Ca3In2Al (Cmmm)

Ca3In2Al was modelled from Ca3In2Sn (Cmmm) by replacing Sn by Al.

The geometry is from r2SCAN (our DFT code, 500 eV cutoff) under symmetry constraints. Values from the hybrid HSE06 (our DFT code) follow a separate relaxation.

Computing times, on virtual CPUs of a shared AMD EPYC server
Method | k-points | One run
r2SCAN (our DFT code) | 7×7×9 | 52 s on 1 CPU
r2SCAN+rVV10 (our DFT code) | 7×7×9 | 41 s on 1 CPU
HSE06 (our DFT code) | 6×6×7 | 43 s on 4 CPUs
One run is the wall time to compute the 6-atom cell from scratch, at fixed geometry with those k-points, plus any analysis of its bands, orbitals and charges, which differs between methods.

A machine-learned potential finds that this structure, once disturbed, distorts and gains at least 19 meV per atom. The plasma energy is the unscreened one, from the bands' slopes on the Fermi surface, which was sampled on a fine grid of its own, and not on the k-mesh. It is not the plasmon's energy, which is shifted by transitions between bands. Among metals that have been measured, Drude fits to optical data mostly come within 10% of such values for simple and noble metals. They are up to about 40% lower for transition metals and their compounds, and lower still for strongly correlated ones. The mean over directions is a root mean square. The product ρλ of resistivity and mean free path follows from the Fermi surface alone, which was sampled on a fine grid of its own, and not on the k-mesh. It assumes one mean free path λ for all electrons, and gives neither ρ nor λ by itself. The smaller it is, the less resistivity a thin film's or wire's surfaces add. As a guide to real films it is rough: among metals that have been measured, fits to resistivity against thickness match it for some, and are larger for most, at times tenfold. The mean over directions is a harmonic one. HSE06 tends to make a metal's bands too wide and its moments too large, so a GGA is often nearer to measurement.

The crystal is orthorhombic (Cmmm). Its primitive cell in JSON:
{"lattice_angstrom": [[2.6824, -8.0554, 0.0], [2.6824, 8.0554, 0.0], [0.0, 0.0, 3.8066]], "species": ["Ca", "Ca", "Ca", "In", "In", "Al"], "fractional": [[0.0, 0.0, 0.0], [0.6638, 0.3362, 0.0], [0.3362, 0.6638, 0.0], [0.8338, 0.1662, 0.5], [0.1662, 0.8338, 0.5], [0.5, 0.5, 0.5]]}

Method | Formation energy (eV/atom) | Volume per atom (Å³) | Drude plasma energy (mean over directions), in eV | Resistivity times mean free path, ρλ (mean over directions), in 10⁻¹⁶ Ω m²
r2SCAN | −0.449 | 27.42 | 6.02 | 13.1
HSE06 | −0.388 | 27.72 | n/a | n/a

It has no band gap in r2SCAN. It has none in HSE06 either. r2SCAN-L in the program VASP has no result, as it failed a test of convergence.

At 0 K, PBEsol in our DFT code finds no imaginary vibration at the zone centre.